Relaxed structures: HgCd4SeTe4

Biaxial strain was applied to HgCd4SeTe4 in the (0001) plane. Positive strain is tensile. Indices refer to the conventional cell of the ordered crystal (R3m). The atoms and the rest of the lattice relaxed, so that the only stress is the imposed one.

HgCd4SeTe4 (R3m), relaxed in LDA (CP2K):
{"group": "R3m", "cell": {"a": 4.511, "c": 55.122}, "sites": [["Cd", "3a", 0, 0, 0.1969], ["Cd", "3a", 0, 0, 0.5983], ["Cd", "3a", 0, 0, 0.8035], ["Cd", "3a", 0, 0, 0.9999], ["Hg", "3a", 0, 0, 0.4015], ["Se", "3a", 0, 0, 0.1494], ["Te", "3a", 0, 0, 0.3508], ["Te", "3a", 0, 0, 0.5478], ["Te", "3a", 0, 0, 0.7526], ["Te", "3a", 0, 0, 0.9493]]}

HgCd4SeTe4 (R3m), -0.75% biaxial strain in the (0001) plane, relaxed in r2SCAN (our DFT code):
{"group": "R3m", "cell": {"a": 4.549, "c": 56.366}, "sites": [["Cd", "3a", 0, 0, 0.0002], ["Cd", "3a", 0, 0, 0.1969], ["Cd", "3a", 0, 0, 0.4018], ["Cd", "3a", 0, 0, 0.8033], ["Hg", "3a", 0, 0, 0.5988], ["Se", "3a", 0, 0, 0.8504], ["Te", "3a", 0, 0, 0.0504], ["Te", "3a", 0, 0, 0.2473], ["Te", "3a", 0, 0, 0.452], ["Te", "3a", 0, 0, 0.649]]}

HgCd4SeTe4 (R3m), -0.75% biaxial strain in the (0001) plane, relaxed in PBEsol (our DFT code):
{"group": "R3m", "cell": {"a": 4.505, "c": 55.811}, "sites": [["Cd", "3a", 0, 0, 0.0002], ["Cd", "3a", 0, 0, 0.1968], ["Cd", "3a", 0, 0, 0.4018], ["Cd", "3a", 0, 0, 0.8032], ["Hg", "3a", 0, 0, 0.5988], ["Se", "3a", 0, 0, 0.8504], ["Te", "3a", 0, 0, 0.0505], ["Te", "3a", 0, 0, 0.2473], ["Te", "3a", 0, 0, 0.4519], ["Te", "3a", 0, 0, 0.649]]}

HgCd4SeTe4 (R3m), -0.75% biaxial strain in the (0001) plane, relaxed in LDA (CP2K):
{"group": "R3m", "cell": {"a": 4.478, "c": 55.483}, "sites": [["Cd", "3a", 0, 0, 0.0003], ["Cd", "3a", 0, 0, 0.1967], ["Cd", "3a", 0, 0, 0.4019], ["Cd", "3a", 0, 0, 0.8033], ["Hg", "3a", 0, 0, 0.5988], ["Se", "3a", 0, 0, 0.8504], ["Te", "3a", 0, 0, 0.0505], ["Te", "3a", 0, 0, 0.2472], ["Te", "3a", 0, 0, 0.452], ["Te", "3a", 0, 0, 0.649]]}

HgCd4SeTe4 (R3m), +0.75% biaxial strain in the (0001) plane, relaxed in r2SCAN (our DFT code):
{"group": "R3m", "cell": {"a": 4.618, "c": 55.673}, "sites": [["Cd", "3a", 0, 0, 0.0002], ["Cd", "3a", 0, 0, 0.1971], ["Cd", "3a", 0, 0, 0.5986], ["Cd", "3a", 0, 0, 0.8035], ["Hg", "3a", 0, 0, 0.4017], ["Se", "3a", 0, 0, 0.1493], ["Te", "3a", 0, 0, 0.3506], ["Te", "3a", 0, 0, 0.5476], ["Te", "3a", 0, 0, 0.7524], ["Te", "3a", 0, 0, 0.9492]]}

HgCd4SeTe4 (R3m), +0.75% biaxial strain in the (0001) plane, relaxed in PBEsol (our DFT code):
{"group": "R3m", "cell": {"a": 4.573, "c": 55.106}, "sites": [["Cd", "3a", 0, 0, 0.1965], ["Cd", "3a", 0, 0, 0.4014], ["Cd", "3a", 0, 0, 0.8029], ["Cd", "3a", 0, 0, 0.9999], ["Hg", "3a", 0, 0, 0.5983], ["Se", "3a", 0, 0, 0.8508], ["Te", "3a", 0, 0, 0.0509], ["Te", "3a", 0, 0, 0.2476], ["Te", "3a", 0, 0, 0.4523], ["Te", "3a", 0, 0, 0.6494]]}

HgCd4SeTe4 (R3m), +0.75% biaxial strain in the (0001) plane, relaxed in LDA (CP2K):
{"group": "R3m", "cell": {"a": 4.545, "c": 54.763}, "sites": [["Cd", "3a", 0, 0, 0.0001], ["Cd", "3a", 0, 0, 0.1971], ["Cd", "3a", 0, 0, 0.5985], ["Cd", "3a", 0, 0, 0.8036], ["Hg", "3a", 0, 0, 0.4017], ["Se", "3a", 0, 0, 0.1492], ["Te", "3a", 0, 0, 0.3506], ["Te", "3a", 0, 0, 0.5476], ["Te", "3a", 0, 0, 0.7524], ["Te", "3a", 0, 0, 0.9491]]}

HgCd4SeTe4 (R3m), +1.5% biaxial strain in the (0001) plane, relaxed in r2SCAN (our DFT code):
{"group": "R3m", "cell": {"a": 4.652, "c": 55.336}, "sites": [["Cd", "3a", 0, 0, 0.1964], ["Cd", "3a", 0, 0, 0.4013], ["Cd", "3a", 0, 0, 0.8028], ["Cd", "3a", 0, 0, 0.9996], ["Hg", "3a", 0, 0, 0.5981], ["Se", "3a", 0, 0, 0.8509], ["Te", "3a", 0, 0, 0.051], ["Te", "3a", 0, 0, 0.2478], ["Te", "3a", 0, 0, 0.4526], ["Te", "3a", 0, 0, 0.6495]]}

HgCd4SeTe4 (R3m), +1.5% biaxial strain in the (0001) plane, relaxed in PBEsol (our DFT code):
{"group": "R3m", "cell": {"a": 4.607, "c": 54.758}, "sites": [["Cd", "3a", 0, 0, 0.0003], ["Cd", "3a", 0, 0, 0.1973], ["Cd", "3a", 0, 0, 0.5987], ["Cd", "3a", 0, 0, 0.8037], ["Hg", "3a", 0, 0, 0.4019], ["Se", "3a", 0, 0, 0.1491], ["Te", "3a", 0, 0, 0.3504], ["Te", "3a", 0, 0, 0.5475], ["Te", "3a", 0, 0, 0.7522], ["Te", "3a", 0, 0, 0.949]]}

HgCd4SeTe4 (R3m), +1.5% biaxial strain in the (0001) plane, relaxed in LDA (CP2K):
{"group": "R3m", "cell": {"a": 4.579, "c": 54.409}, "sites": [["Cd", "3a", 0, 0, 0.0003], ["Cd", "3a", 0, 0, 0.1972], ["Cd", "3a", 0, 0, 0.5987], ["Cd", "3a", 0, 0, 0.8038], ["Hg", "3a", 0, 0, 0.4019], ["Se", "3a", 0, 0, 0.149], ["Te", "3a", 0, 0, 0.3505], ["Te", "3a", 0, 0, 0.5474], ["Te", "3a", 0, 0, 0.7523], ["Te", "3a", 0, 0, 0.9489]]}

HgCd4SeTe4 (R3m), +1.5% biaxial strain in the (0001) plane, other dimensions held, relaxed in r2SCAN (our DFT code):
{"group": "R3m", "cell": {"a": 4.652, "c": 56.017}, "sites": [["Cd", "3a", 0, 0, 0.1966], ["Cd", "3a", 0, 0, 0.4014], ["Cd", "3a", 0, 0, 0.8029], ["Cd", "3a", 0, 0, 0.9998], ["Hg", "3a", 0, 0, 0.5983], ["Se", "3a", 0, 0, 0.8506], ["Te", "3a", 0, 0, 0.0508], ["Te", "3a", 0, 0, 0.2477], ["Te", "3a", 0, 0, 0.4524], ["Te", "3a", 0, 0, 0.6494]]}

HgCd4SeTe4 (R3m), +1.5% biaxial strain in the (0001) plane, other dimensions held, relaxed in PBEsol (our DFT code):
{"group": "R3m", "cell": {"a": 4.607, "c": 55.458}, "sites": [["Cd", "3a", 0, 0, 0.0001], ["Cd", "3a", 0, 0, 0.1972], ["Cd", "3a", 0, 0, 0.5986], ["Cd", "3a", 0, 0, 0.8034], ["Hg", "3a", 0, 0, 0.4016], ["Se", "3a", 0, 0, 0.1493], ["Te", "3a", 0, 0, 0.3506], ["Te", "3a", 0, 0, 0.5477], ["Te", "3a", 0, 0, 0.7523], ["Te", "3a", 0, 0, 0.9491]]}

HgCd4SeTe4 (R3m), +1.5% biaxial strain in the (0001) plane, other dimensions held, relaxed in LDA (CP2K):
{"group": "R3m", "cell": {"a": 4.579, "c": 55.115}, "sites": [["Cd", "3a", 0, 0, 0.0001], ["Cd", "3a", 0, 0, 0.1971], ["Cd", "3a", 0, 0, 0.5985], ["Cd", "3a", 0, 0, 0.8035], ["Hg", "3a", 0, 0, 0.4017], ["Se", "3a", 0, 0, 0.1493], ["Te", "3a", 0, 0, 0.3506], ["Te", "3a", 0, 0, 0.5476], ["Te", "3a", 0, 0, 0.7523], ["Te", "3a", 0, 0, 0.9491]]}
